Crystal record: Ba3Mg2Hf3Sb10 (Amm2)

This crystal was built from Ba3Mg2Zr3Sb10 (Amm2; itself made from MgLa3Bi5 by substitution) by replacing Zr by Hf.

We optimised the atoms and lattice with plane-wave PBE in VASP, keeping the symmetry. For comparison we relaxed it with the machine-learned potential PET-MAD-S 1.6.

Computing times, on virtual CPUs of a shared server
Method | k-points | One run
PBE (VASP) | 5×4×4 | 3.4 min on 6 CPUs
MS2 (VASP) | 5×4×4 | 8.9 min on 8 CPUs
PET-MAD-S 1.6 | n/a | under 1 s on 1 CPU
One run is the wall time to compute the 18-atom cell from scratch, at fixed geometry with those k-points, plus any analysis of its bands, orbitals and charges, which differs between methods.

A machine-learned potential finds that this structure, once disturbed, distorts and gains at least 77 meV per atom. The density of states is a broadened average over interpolated bands, and can be 20% or more from the value at the Fermi level itself.

data_Ba3Mg2Hf3Sb10
_symmetry_space_group_name_H-M 'Amm2'
_symmetry_Int_Tables_number 38
_cell_length_a 6.563
_cell_length_b 16.598
_cell_length_c 9.36
_cell_angle_alpha 90
_cell_angle_beta 90
_cell_angle_gamma 90
loop_
_atom_site_label
_atom_site_fract_x
_atom_site_fract_y
_atom_site_fract_z
Mg1 0.2495 0 0.9888
Hf1 0 0 0.404
Hf2 0.5 0.1998 0.1909
Sb1 0.5 0.3512 0.3932
Sb2 0.2775 0.1668 0.4742
Sb3 0.5 0 0.2609
Sb4 0 0.1171 0.1652
Sb5 0 0 0.7167
Ba1 0 0.3106 0.3057
Ba2 0.5 0 0.6338

At 0 K, PET-MAD-S 1.6 finds it unstable, with imaginary vibration at the zone centre (down to 54i cm⁻¹).

Method | Formation energy (eV/atom) | Volume per atom (Å³) | Density of states within 0.4 eV of E_F (states/eV per atom)
PBE | −0.379 | 28.32 | 0.55
PET-MAD-S 1.6 | −0.503 | 27.96 | n/a

It has no band gap in PBE, and the states at the Fermi level are mainly Sb p and Hf d.